Relaxed structures: HgZn3STe3

One point defect at a time was put into HgZn3STe3: Hg-on-S antisite; Hg-on-Zn antisite (next to 3 S and 1 Te); Zn vacancy (next to 4 Te). The perfect cell has 32 atoms. Its lattice was held, and the atoms relaxed.

A neutral Hg-on-S antisite in HgZn3STe3 (P3m1), 32-atom cell, relaxed in r2SCAN:
{"group": "P3m1", "cell": {"a": 8.539, "c": 14.119}, "sites": [["Hg", "1a", 0, 0, 0.0537], ["Hg", "1b", "1/3", "2/3", 0.4862], ["Hg", "3d", 0.3347, 0.1673, 0.4884], ["S", "3d", 0.5001, 0.0001, 0.0572], ["Te", "1a", 0, 0, 0.5773], ["Te", "1b", "1/3", "2/3", 0.2895], ["Te", "1b", "1/3", "2/3", 0.8263], ["Te", "3d", 0.0017, 0.5009, 0.5772], ["Te", "3d", 0.3347, 0.1674, 0.829], ["Te", "3d", 0.3399, 0.17, 0.2901], ["Zn", "1a", 0, 0, 0.2512], ["Zn", "1a", 0, 0, 0.7648], ["Zn", "1b", "1/3", "2/3", 0.0121], ["Zn", "3d", 0.0045, 0.5022, 0.2205], ["Zn", "3d", 0.3545, 0.1773, 0.02], ["Zn", "3d", 0.5008, 0.0016, 0.7638]]}

A neutral Hg-on-S antisite in HgZn3STe3 (P3m1), 32-atom cell, relaxed in PBEsol:
{"group": "P3m1", "cell": {"a": 8.471, "c": 14.006}, "sites": [["Hg", "1b", "1/3", "2/3", 0.0508], ["Hg", "1c", "2/3", "1/3", 0.4857], ["Hg", "3d", 0.1665, 0.333, 0.4883], ["S", "3d", 0.3327, 0.1663, 0.0578], ["Te", "1b", "1/3", "2/3", 0.5783], ["Te", "1c", "2/3", "1/3", 0.2894], ["Te", "1c", "2/3", "1/3", 0.827], ["Te", "3d", 0.1638, 0.3277, 0.2905], ["Te", "3d", 0.1656, 0.3311, 0.8299], ["Te", "3d", 0.3351, 0.1675, 0.5768], ["Zn", "1b", "1/3", "2/3", 0.2434], ["Zn", "1b", "1/3", "2/3", 0.7659], ["Zn", "1c", "2/3", "1/3", 0.014], ["Zn", "3d", 0.1526, 0.3052, 0.0197], ["Zn", "3d", 0.3328, 0.1664, 0.7633], ["Zn", "3d", 0.336, 0.168, 0.2221]]}

A neutral Hg-on-Zn antisite (next to 3 S and 1 Te) in HgZn3STe3 (P3m1), 32-atom cell, relaxed in r2SCAN:
{"group": "P3m1", "cell": {"a": 8.539, "c": 14.119}, "sites": [["Hg", "1a", 0, 0, 0.0123], ["Hg", "1a", 0, 0, 0.4834], ["Hg", "3d", 0.5008, 0.0017, 0.4881], ["S", "1c", "2/3", "1/3", 0.058], ["S", "3d", 0.1769, 0.3539, 0.0629], ["Te", "1a", 0, 0, 0.2874], ["Te", "1a", 0, 0, 0.8162], ["Te", "1c", "2/3", "1/3", 0.5802], ["Te", "3d", 0.1663, 0.3325, 0.5765], ["Te", "3d", 0.5, 0.0001, 0.8301], ["Te", "3d", 0.5014, 0.0028, 0.2926], ["Zn", "1c", "2/3", "1/3", 0.2221], ["Zn", "1c", "2/3", "1/3", 0.7661], ["Zn", "3d", 0.0058, 0.5029, 0.0183], ["Zn", "3d", 0.1692, 0.3383, 0.2272], ["Zn", "3d", 0.1698, 0.3396, 0.7625]]}

A neutral Hg-on-Zn antisite (next to 3 S and 1 Te) in HgZn3STe3 (P3m1), 32-atom cell, relaxed in PBEsol:
{"group": "P3m1", "cell": {"a": 8.471, "c": 14.006}, "sites": [["Hg", "1a", 0, 0, 0.0133], ["Hg", "1a", 0, 0, 0.4839], ["Hg", "3d", 0.5007, 0.0015, 0.4881], ["S", "1c", "2/3", "1/3", 0.0574], ["S", "3d", 0.1762, 0.3523, 0.0623], ["Te", "1a", 0, 0, 0.2879], ["Te", "1a", 0, 0, 0.8163], ["Te", "1c", "2/3", "1/3", 0.5798], ["Te", "3d", 0.1663, 0.3325, 0.5763], ["Te", "3d", 0.5001, 0.0002, 0.8301], ["Te", "3d", 0.5014, 0.0028, 0.2925], ["Zn", "1c", "2/3", "1/3", 0.2222], ["Zn", "1c", "2/3", "1/3", 0.7658], ["Zn", "3d", 0.0047, 0.5023, 0.0188], ["Zn", "3d", 0.169, 0.3379, 0.2271], ["Zn", "3d", 0.1697, 0.3394, 0.7625]]}

A neutral Zn vacancy (next to 4 Te) in HgZn3STe3 (P3m1), 32-atom cell, relaxed in r2SCAN:
{"group": "P3m1", "cell": {"a": 8.539, "c": 14.119}, "sites": [["Hg", "1b", "1/3", "2/3", 0.4961], ["Hg", "3d", 0.3092, 0.1546, 0.4855], ["S", "1a", 0, 0, 0.0574], ["S", "3d", 0.0013, 0.5006, 0.0587], ["Te", "1a", 0, 0, 0.5972], ["Te", "1b", "1/3", "2/3", 0.2958], ["Te", "1b", "1/3", "2/3", 0.8258], ["Te", "3d", 0.3141, 0.1571, 0.8249], ["Te", "3d", 0.3328, 0.1664, 0.29], ["Te", "3d", 0.5045, 0.009, 0.5792], ["Zn", "1a", 0, 0, 0.2204], ["Zn", "1b", "1/3", "2/3", 0.0137], ["Zn", "3d", 0.0037, 0.5018, 0.223], ["Zn", "3d", 0.3343, 0.1671, 0.0104], ["Zn", "3d", 0.5057, 0.0114, 0.7712]]}

A neutral Zn vacancy (next to 4 Te) in HgZn3STe3 (P3m1), 32-atom cell, relaxed in PBEsol:
{"group": "P3m1", "cell": {"a": 8.471, "c": 14.006}, "sites": [["Hg", "1b", "1/3", "2/3", 0.4963], ["Hg", "3d", 0.3071, 0.1536, 0.4868], ["S", "1a", 0, 0, 0.0566], ["S", "3d", 0.0006, 0.5003, 0.0578], ["Te", "1a", 0, 0, 0.6017], ["Te", "1b", "1/3", "2/3", 0.2961], ["Te", "1b", "1/3", "2/3", 0.8252], ["Te", "3d", 0.3086, 0.1543, 0.8233], ["Te", "3d", 0.3324, 0.1662, 0.2908], ["Te", "3d", 0.5048, 0.0097, 0.5793], ["Zn", "1a", 0, 0, 0.2202], ["Zn", "1b", "1/3", "2/3", 0.0137], ["Zn", "3d", 0.0032, 0.5016, 0.2229], ["Zn", "3d", 0.3339, 0.167, 0.0098], ["Zn", "3d", 0.5063, 0.0126, 0.7712]]}
